Relaxed structures: RhPdIn2

The crystal structure of RhPdIn2 was changed from P4/mmm (form 1) to P4/mmm (form 2) or Fm-3m. The composition was held, and the atoms and the lattice relaxed within each structure's symmetry.

RhPdIn2 (P4/mmm), started as P4/mmm (form 1), relaxed in r2SCAN (our DFT code):
{"group": "P4/mmm", "cell": {"a": 6.241, "c": 6.959}, "sites": [["In", "8r", 0.2498, 0.2498, 0.2532], ["Pd", "1b", 0, 0, 0.5], ["Pd", "1c", 0.5, 0.5, 0], ["Pd", "2f", 0, 0.5, 0], ["Rh", "1a", 0, 0, 0], ["Rh", "1d", 0.5, 0.5, 0.5], ["Rh", "2e", 0, 0.5, 0.5]]}

RhPdIn2 (P4/mmm), started as P4/mmm (form 1), relaxed in PBEsol (our DFT code):
{"group": "P4/mmm", "cell": {"a": 6.171, "c": 6.998}, "sites": [["In", "8r", 0.2499, 0.2499, 0.253], ["Pd", "1b", 0, 0, 0.5], ["Pd", "1c", 0.5, 0.5, 0], ["Pd", "2f", 0, 0.5, 0], ["Rh", "1a", 0, 0, 0], ["Rh", "1d", 0.5, 0.5, 0.5], ["Rh", "2e", 0, 0.5, 0.5]]}

RhPdIn2 (P4/mmm), started as P4/mmm (form 1), relaxed in r2SCAN-L (VASP):
{"group": "P4/mmm", "cell": {"a": 6.302, "c": 6.97}, "sites": [["In", "8r", 0.2498, 0.2498, 0.2531], ["Pd", "1b", 0, 0, 0.5], ["Pd", "1c", 0.5, 0.5, 0], ["Pd", "2f", 0, 0.5, 0], ["Rh", "1a", 0, 0, 0], ["Rh", "1d", 0.5, 0.5, 0.5], ["Rh", "2e", 0, 0.5, 0.5]]}

RhPdIn2 (P4/mmm), started as P4/mmm (form 1), relaxed in HSE06 (our DFT code):
{"group": "P4/mmm", "cell": {"a": 6.219, "c": 6.991}, "sites": [["In", "8r", 0.2496, 0.2496, 0.2538], ["Pd", "1b", 0, 0, 0.5], ["Pd", "1c", 0.5, 0.5, 0], ["Pd", "2f", 0, 0.5, 0], ["Rh", "1a", 0, 0, 0], ["Rh", "1d", 0.5, 0.5, 0.5], ["Rh", "2e", 0, 0.5, 0.5]]}

RhPdIn2 (P4/mmm), started as P4/mmm (form 1), relaxed in HISS (our DFT code):
{"group": "P4/mmm", "cell": {"a": 6.21, "c": 6.931}, "sites": [["In", "8r", 0.2495, 0.2495, 0.254], ["Pd", "1b", 0, 0, 0.5], ["Pd", "1c", 0.5, 0.5, 0], ["Pd", "2f", 0, 0.5, 0], ["Rh", "1a", 0, 0, 0], ["Rh", "1d", 0.5, 0.5, 0.5], ["Rh", "2e", 0, 0.5, 0.5]]}

RhPdIn2 (P4/mmm), started as P4/mmm (form 1), relaxed in LDA (SIESTA):
{"group": "P4/mmm", "cell": {"a": 6.149, "c": 6.932}, "sites": [["In", "8r", 0.2499, 0.2499, 0.2529], ["Pd", "1b", 0, 0, 0.5], ["Pd", "1c", 0.5, 0.5, 0], ["Pd", "2f", 0, 0.5, 0], ["Rh", "1a", 0, 0, 0], ["Rh", "1d", 0.5, 0.5, 0.5], ["Rh", "2e", 0, 0.5, 0.5]]}

RhPdIn2 (P4/mmm), started as P4/mmm (form 2), relaxed in PBEsol (our DFT code):
{"group": "P4/mmm", "cell": {"a": 3.142, "c": 6.758}, "sites": [["In", "2h", 0.5, 0.5, 0.2447], ["Pd", "1b", 0, 0, 0.5], ["Rh", "1a", 0, 0, 0]]}

RhPdIn2 (P4/mmm), started as P4/mmm (form 2), relaxed in HSE06 (our DFT code):
{"group": "P4/mmm", "cell": {"a": 3.13, "c": 6.91}, "sites": [["In", "2h", 0.5, 0.5, 0.2431], ["Pd", "1b", 0, 0, 0.5], ["Rh", "1a", 0, 0, 0]]}

RhPdIn2 (Fm-3m), relaxed in r2SCAN-L (VASP):
{"group": "Fm-3m", "cell": {"a": 6.516}, "sites": [["In", "8c", 0.25, 0.25, 0.25], ["Pd", "4b", 0, 0, 0.5], ["Rh", "4a", 0, 0, 0]]}

RhPdIn2 (Fm-3m), relaxed in HSE06 (our DFT code):
{"group": "Fm-3m", "cell": {"a": 6.467}, "sites": [["In", "8c", 0.25, 0.25, 0.25], ["Pd", "4b", 0, 0, 0.5], ["Rh", "4a", 0, 0, 0]]}

RhPdIn2 (Fm-3m), relaxed in HISS (our DFT code):
{"group": "Fm-3m", "cell": {"a": 6.442}, "sites": [["In", "8c", 0.25, 0.25, 0.25], ["Pd", "4b", 0, 0, 0.5], ["Rh", "4a", 0, 0, 0]]}

RhPdIn2 (Fm-3m), relaxed in LDA (SIESTA):
{"group": "Fm-3m", "cell": {"a": 6.403}, "sites": [["In", "8c", 0.25, 0.25, 0.25], ["Pd", "4b", 0, 0, 0.5], ["Rh", "4a", 0, 0, 0]]}
